Orthorhombic KZnVF6 from first principles

The starting structure is that of CsMgCoF6 (Imma), with Co replaced by V, Cs replaced by K, and Mg replaced by Zn.

VASP relaxed the atoms and the lattice in PBE+U, with PBE PAW potentials (F, K_sv, V_pv, Zn), a 520 eV cutoff, Gaussian smearing of 0.05 eV, U = 3.25 eV on V d and 4×4×4 k-points along the computed cell's own vectors. r2SCAN was run once at that geometry, with no U, from the same starting spins. The spins are collinear and spin–orbit coupling is left out, so no moment has an orbital part. An atom's moment is the part within a sphere round it, so the atoms' moments needn't add up to the cell's. In a test, such moments on V to Ni lay typically 0.2 to 0.4 μB from measured ordered moments. In a test, a search of spin orders like the one below ended with antiparallel spins for three in four known antiferromagnets, and with parallel ones for seven in eight ferromagnets.

Computing times, on virtual CPUs of a shared server
Method | k-points | Work | Runs | Total CPU time
PBE+U (VASP) | 4×4×4 | 1 cell of 18 atoms, relaxed | 4 | 3.4 h
r2SCAN (VASP) | 4×4×4 | 1 cell of 18 atoms, fixed geometry | 1 | 2.7 h
A total includes any relaxation, mostly from another method's geometry, and further runs for band edges, spin states, other properties or references, whose cells and meshes can differ.

A machine-learned potential finds that the relaxed structure, once disturbed, distorts and gains about 8 meV per atom or more. The PBE+U formation energy is against the pure elements, each relaxed by the same method but with no U on V. It includes the fitted corrections of Wang et al. (2021) that the Materials Project uses: −0.462 eV for each F and −1.700 eV for each V. In a test on known compounds, such values lay typically 0.05 eV per atom from measured enthalpies, and over 0.18 in one case of ten. It doesn't show whether the crystal is stable against other compounds.

The crystal is orthorhombic (Imma). Its 18-atom cell in extended XYZ format, in Å:
18
Lattice="-3.6331 3.7934 5.3033 3.6331 -3.7934 5.3033 3.6331 3.7934 -5.3033" pbc="T T T"
F 0 5.69 0.654
F 3.633 1.897 1.821
F 2.215 3.438 4.006
F 1.418 4.149 -1.297
F -2.215 3.438 4.006
F 2.215 0.356 4.006
F 3.633 -1.897 4.649
F 0 1.897 3.482
F 1.418 0.356 1.297
F 2.215 -0.356 6.601
F 5.848 0.356 1.297
F 1.418 3.438 1.297
K 0 1.897 6.254
K 3.633 1.897 -0.95
V 0 3.793 0
V 0 0 0
Zn -1.817 1.897 2.652
Zn 1.817 1.897 2.652

Spin moments in μB, in the same order of atoms:
PBE+U: 0.01 0.00 0.00 0.00 0.00 0.00 0.01 0.00 0.00 0.00 0.00 0.00 0.00 0.00 1.90 1.90 0.00 0.00
r2SCAN: 0.03 0.00 0.00 0.00 0.00 0.00 0.03 0.00 0.00 0.00 0.00 0.00 0.00 0.00 1.86 1.86 0.00 0.00

Property | Method and value
Net spin moment of the 18-atom cell | PBE+U gives 4.00 μB, r2SCAN gives 4.00 μB
Formation energy | PBE+U gives −3.009 eV/atom
Volume | PBE+U gives 16.24 Å³ per atom

In PBE+U the state given has parallel spins, and a gap at the computed k-points. Its spins started with sizes of 3 μB on V. The crystal was first relaxed from a start with parallel spins, and one other pattern of signs was then tried at that geometry. The first state is the one given. The other had antiparallel spins that cancel, and lay within 1 meV per atom of V of it, above or below. So small a difference leaves the true order open. The relaxation kept the symmetry of the atoms and their starting spins. Any distortions of under 0.02 Å were then averaged out.